Relaxed structures: RuRhAl2

In RuRhAl2, one Rh atom in 8 was replaced by Cu or Pd. All runs used one cell of 32 atoms, in which the atoms and the lattice relaxed.

Cu substituting for Rh in RuRhAl2 (P4/mmm), 1 in 8, relaxed in PBEsol (VASP):
{"group": "I4/mmm", "cell": {"a": 8.358, "c": 12.009}, "sites": [["Al", "16n", 0, 0.2501, 0.3755], ["Al", "16n", 0, 0.2518, 0.1273], ["Cu", "2a", 0, 0, 0], ["Rh", "2b", 0, 0, 0.5], ["Rh", "4c", 0, 0.5, 0], ["Rh", "4d", 0, 0.5, 0.25], ["Rh", "4e", 0, 0, 0.2497], ["Ru", "8f", 0.25, 0.25, 0.25], ["Ru", "8h", 0.2459, 0.2459, 0]]}

Pd substituting for Rh in RuRhAl2 (P4/mmm), 1 in 8, relaxed in PBEsol (VASP):
{"group": "I4/mmm", "cell": {"a": 8.386, "c": 11.977}, "sites": [["Al", "16n", 0, 0.2498, 0.3753], ["Al", "16n", 0, 0.2529, 0.1268], ["Pd", "2a", 0, 0, 0], ["Rh", "2b", 0, 0, 0.5], ["Rh", "4c", 0, 0.5, 0], ["Rh", "4d", 0, 0.5, 0.25], ["Rh", "4e", 0, 0, 0.2496], ["Ru", "8f", 0.25, 0.25, 0.25], ["Ru", "8h", 0.2485, 0.2485, 0]]}
